Relaxed structures: In5GaSe6

Biaxial strain was applied to In5GaSe6 in the (001) plane. Positive strain is tensile. Indices refer to the conventional cell of the ordered crystal (Cm). On the hexagonal axes of the simpler crystal in which Ga and In aren't told apart, (001) is of the type {0001}. The atoms and the rest of the lattice relaxed, so that the only stress is the imposed one.

In5GaSe6 (Cm), relaxed in HSE06+D3 (VASP):
{"group": "Cm", "cell": {"a": 20.713, "b": 3.977, "c": 8.828, "beta": 105.27}, "sites": [["Ga", "2a", 0.0011, 0, 0.9952], ["In", "2a", 0.1298, 0.5, 0.667], ["In", "2a", 0.1652, 0.5, 0.9938], ["In", "2a", 0.2955, 0, 0.6679], ["In", "2a", 0.3328, 0, 0.9945], ["In", "2a", 0.4656, 0.5, 0.6856], ["Se", "2a", 0.0559, 0, 0.5236], ["Se", "2a", 0.1207, 0, 0.1356], ["Se", "2a", 0.2237, 0.5, 0.5165], ["Se", "2a", 0.294, 0.5, 0.1459], ["Se", "2a", 0.3939, 0, 0.5321], ["Se", "2a", 0.4641, 0, 0.1231]]}

In5GaSe6 (Cm), relaxed in rev-vdW-DF2 (VASP):
{"group": "Cm", "cell": {"a": 20.866, "b": 4.011, "c": 8.643, "beta": 105.74}, "sites": [["Ga", "2a", 0.0015, 0, 0.0012], ["In", "2a", 0.1291, 0.5, 0.6616], ["In", "2a", 0.1658, 0.5, 0.9979], ["In", "2a", 0.2951, 0, 0.6624], ["In", "2a", 0.3333, 0, 0.9987], ["In", "2a", 0.4651, 0.5, 0.6827], ["Se", "2a", 0.0542, 0, 0.5112], ["Se", "2a", 0.122, 0, 0.1475], ["Se", "2a", 0.2222, 0.5, 0.5036], ["Se", "2a", 0.2955, 0.5, 0.1583], ["Se", "2a", 0.3929, 0, 0.5198], ["Se", "2a", 0.4655, 0, 0.1358]]}

In5GaSe6 (Cm), -1% biaxial strain in the (001) plane, relaxed in HSE06+D3 (VASP):
{"group": "Cm", "cell": {"a": 20.507, "b": 3.938, "c": 8.88, "beta": 105.04}, "sites": [["Ga", "2a", 0.001, 0, 0.9949], ["In", "2a", 0.1301, 0.5, 0.6679], ["In", "2a", 0.1652, 0.5, 0.9922], ["In", "2a", 0.2955, 0, 0.6686], ["In", "2a", 0.3324, 0, 0.9928], ["In", "2a", 0.4658, 0.5, 0.6876], ["Se", "2a", 0.0557, 0, 0.5234], ["Se", "2a", 0.1209, 0, 0.1358], ["Se", "2a", 0.2236, 0.5, 0.5155], ["Se", "2a", 0.2941, 0.5, 0.1462], ["Se", "2a", 0.3941, 0, 0.5322], ["Se", "2a", 0.4639, 0, 0.1235]]}

In5GaSe6 (Cm), -1% biaxial strain in the (001) plane, relaxed in rev-vdW-DF2 (VASP):
{"group": "Cm", "cell": {"a": 20.658, "b": 3.971, "c": 8.7, "beta": 105.48}, "sites": [["Ga", "2a", 0.0016, 0, 0.0006], ["In", "2a", 0.1293, 0.5, 0.6628], ["In", "2a", 0.1658, 0.5, 0.9962], ["In", "2a", 0.2951, 0, 0.6634], ["In", "2a", 0.3329, 0, 0.9968], ["In", "2a", 0.4654, 0.5, 0.6848], ["Se", "2a", 0.054, 0, 0.5112], ["Se", "2a", 0.1222, 0, 0.1475], ["Se", "2a", 0.2221, 0.5, 0.503], ["Se", "2a", 0.2955, 0.5, 0.1583], ["Se", "2a", 0.3931, 0, 0.5203], ["Se", "2a", 0.4653, 0, 0.1357]]}

In5GaSe6 (Cm), -1% biaxial strain in the (001) plane, relaxed in r2SCAN+D3(BJ) (VASP):
{"group": "Cm", "cell": {"a": 20.475, "b": 3.935, "c": 8.749, "beta": 105.27}, "sites": [["Ga", "2a", 0.4987, 0.5, 0.002], ["In", "2a", 0.0342, 0, 0.3131], ["In", "2a", 0.1674, 0.5, 0.0054], ["In", "2a", 0.2047, 0.5, 0.3343], ["In", "2a", 0.3345, 0, 0.0056], ["In", "2a", 0.3703, 0, 0.3346], ["Se", "2a", 0.0354, 0.5, 0.8707], ["Se", "2a", 0.1063, 0.5, 0.4737], ["Se", "2a", 0.2051, 0, 0.8475], ["Se", "2a", 0.2773, 0, 0.4912], ["Se", "2a", 0.3785, 0.5, 0.8583], ["Se", "2a", 0.4452, 0.5, 0.4829]]}

In5GaSe6 (Cm), +1% biaxial strain in the (001) plane, relaxed in HSE06+D3 (VASP):
{"group": "Cm", "cell": {"a": 20.921, "b": 4.017, "c": 8.772, "beta": 105.5}, "sites": [["Ga", "2a", 0.4989, 0.5, 0.0045], ["In", "2a", 0.0347, 0, 0.3166], ["In", "2a", 0.1668, 0.5, 0.0037], ["In", "2a", 0.2044, 0.5, 0.333], ["In", "2a", 0.3348, 0, 0.0045], ["In", "2a", 0.3703, 0, 0.334], ["Se", "2a", 0.0358, 0.5, 0.8772], ["Se", "2a", 0.1062, 0.5, 0.4682], ["Se", "2a", 0.2062, 0, 0.8542], ["Se", "2a", 0.2761, 0, 0.4826], ["Se", "2a", 0.3796, 0.5, 0.8646], ["Se", "2a", 0.4438, 0.5, 0.4763]]}

In5GaSe6 (Cm), +1% biaxial strain in the (001) plane, relaxed in rev-vdW-DF2 (VASP):
{"group": "Cm", "cell": {"a": 21.075, "b": 4.051, "c": 8.585, "beta": 105.99}, "sites": [["Ga", "2a", 0.4985, 0.5, 0.9983], ["In", "2a", 0.0352, 0, 0.3195], ["In", "2a", 0.1662, 0.5, 0.9993], ["In", "2a", 0.2049, 0.5, 0.3386], ["In", "2a", 0.3342, 0, 0.0002], ["In", "2a", 0.3711, 0, 0.3396], ["Se", "2a", 0.0343, 0.5, 0.8641], ["Se", "2a", 0.1073, 0.5, 0.4807], ["Se", "2a", 0.2046, 0, 0.8417], ["Se", "2a", 0.2777, 0, 0.4959], ["Se", "2a", 0.3782, 0.5, 0.8525], ["Se", "2a", 0.4456, 0.5, 0.4889]]}

In5GaSe6 (Cm), +1% biaxial strain in the (001) plane, relaxed in r2SCAN+D3(BJ) (VASP):
{"group": "Cm", "cell": {"a": 20.888, "b": 4.014, "c": 8.638, "beta": 105.77}, "sites": [["Ga", "2a", 0.0015, 0, 0.9993], ["In", "2a", 0.1292, 0.5, 0.6631], ["In", "2a", 0.1655, 0.5, 0.9977], ["In", "2a", 0.2952, 0, 0.6637], ["In", "2a", 0.3335, 0, 0.9982], ["In", "2a", 0.4651, 0.5, 0.683], ["Se", "2a", 0.0551, 0, 0.5174], ["Se", "2a", 0.1211, 0, 0.1416], ["Se", "2a", 0.2228, 0.5, 0.5099], ["Se", "2a", 0.2948, 0.5, 0.152], ["Se", "2a", 0.3934, 0, 0.5257], ["Se", "2a", 0.465, 0, 0.1292]]}

In5GaSe6 (Cm), +2% biaxial strain in the (001) plane, relaxed in HSE06+D3 (VASP):
{"group": "Cm", "cell": {"a": 21.128, "b": 4.057, "c": 8.716, "beta": 105.77}, "sites": [["Ga", "2a", 0.0011, 0, 0.9959], ["In", "2a", 0.1295, 0.5, 0.6651], ["In", "2a", 0.1652, 0.5, 0.9973], ["In", "2a", 0.2956, 0, 0.6661], ["In", "2a", 0.3336, 0, 0.9982], ["In", "2a", 0.465, 0.5, 0.6812], ["Se", "2a", 0.0564, 0, 0.524], ["Se", "2a", 0.1202, 0, 0.1353], ["Se", "2a", 0.2239, 0.5, 0.5181], ["Se", "2a", 0.2938, 0.5, 0.1456], ["Se", "2a", 0.3936, 0, 0.5315], ["Se", "2a", 0.4643, 0, 0.1226]]}

In5GaSe6 (Cm), +2% biaxial strain in the (001) plane, relaxed in rev-vdW-DF2 (VASP):
{"group": "Cm", "cell": {"a": 21.283, "b": 4.091, "c": 8.525, "beta": 106.26}, "sites": [["Ga", "2a", 0.4984, 0.5, 0.9977], ["In", "2a", 0.0355, 0, 0.3219], ["In", "2a", 0.1657, 0.5, 0.997], ["In", "2a", 0.2049, 0.5, 0.3396], ["In", "2a", 0.3342, 0, 0.9983], ["In", "2a", 0.3713, 0, 0.3409], ["Se", "2a", 0.0341, 0.5, 0.864], ["Se", "2a", 0.1075, 0.5, 0.4814], ["Se", "2a", 0.2046, 0, 0.8416], ["Se", "2a", 0.2776, 0, 0.4953], ["Se", "2a", 0.3784, 0.5, 0.8524], ["Se", "2a", 0.4455, 0.5, 0.4891]]}

In5GaSe6 (Cm), +2% biaxial strain in the (001) plane, relaxed in r2SCAN+D3(BJ) (VASP):
{"group": "Cm", "cell": {"a": 21.095, "b": 4.054, "c": 8.58, "beta": 106.03}, "sites": [["Ga", "2a", 0.4986, 0.5, 0.0001], ["In", "2a", 0.0351, 0, 0.3192], ["In", "2a", 0.166, 0.5, 0.9999], ["In", "2a", 0.2047, 0.5, 0.3373], ["In", "2a", 0.3345, 0, 0.0006], ["In", "2a", 0.3709, 0, 0.3381], ["Se", "2a", 0.0348, 0.5, 0.8708], ["Se", "2a", 0.1068, 0.5, 0.4747], ["Se", "2a", 0.2053, 0, 0.8481], ["Se", "2a", 0.277, 0, 0.4894], ["Se", "2a", 0.3791, 0.5, 0.8586], ["Se", "2a", 0.4447, 0.5, 0.4826]]}

In5GaSe6 (Cm), +2% biaxial strain in the (001) plane, other dimensions held, relaxed in HSE06+D3 (VASP):
{"group": "Cm", "cell": {"a": 21.129, "b": 4.057, "c": 8.844, "beta": 105.57}, "sites": [["Ga", "2a", 0.0009, 0, 0.9939], ["In", "2a", 0.1298, 0.5, 0.6671], ["In", "2a", 0.165, 0.5, 0.9947], ["In", "2a", 0.2958, 0, 0.6684], ["In", "2a", 0.3333, 0, 0.9959], ["In", "2a", 0.4653, 0.5, 0.6835], ["Se", "2a", 0.0568, 0, 0.5279], ["Se", "2a", 0.1199, 0, 0.1313], ["Se", "2a", 0.2243, 0.5, 0.5221], ["Se", "2a", 0.2934, 0.5, 0.1415], ["Se", "2a", 0.394, 0, 0.5358], ["Se", "2a", 0.4639, 0, 0.1187]]}

In5GaSe6 (Cm), +2% biaxial strain in the (001) plane, other dimensions held, relaxed in rev-vdW-DF2 (VASP):
{"group": "Cm", "cell": {"a": 21.283, "b": 4.091, "c": 8.655, "beta": 106.03}, "sites": [["Ga", "2a", 0.0014, 0, 0.9999], ["In", "2a", 0.129, 0.5, 0.6614], ["In", "2a", 0.1656, 0.5, 0.9994], ["In", "2a", 0.2953, 0, 0.6628], ["In", "2a", 0.3339, 0, 0.0007], ["In", "2a", 0.4648, 0.5, 0.68], ["Se", "2a", 0.055, 0, 0.5149], ["Se", "2a", 0.1212, 0, 0.1437], ["Se", "2a", 0.2228, 0.5, 0.5086], ["Se", "2a", 0.2949, 0.5, 0.1546], ["Se", "2a", 0.3929, 0, 0.5229], ["Se", "2a", 0.4654, 0, 0.1318]]}

In5GaSe6 (Cm), +2% biaxial strain in the (001) plane, other dimensions held, relaxed in r2SCAN+D3(BJ) (VASP):
{"group": "Cm", "cell": {"a": 21.095, "b": 4.054, "c": 8.708, "beta": 105.8}, "sites": [["Ga", "2a", 0.4987, 0.5, 0.0027], ["In", "2a", 0.0349, 0, 0.3173], ["In", "2a", 0.1664, 0.5, 0.0021], ["In", "2a", 0.2046, 0.5, 0.335], ["In", "2a", 0.3347, 0, 0.0027], ["In", "2a", 0.3706, 0, 0.3357], ["Se", "2a", 0.0353, 0.5, 0.875], ["Se", "2a", 0.1064, 0.5, 0.4705], ["Se", "2a", 0.2057, 0, 0.8518], ["Se", "2a", 0.2766, 0, 0.4855], ["Se", "2a", 0.3795, 0.5, 0.8623], ["Se", "2a", 0.4442, 0.5, 0.4786]]}
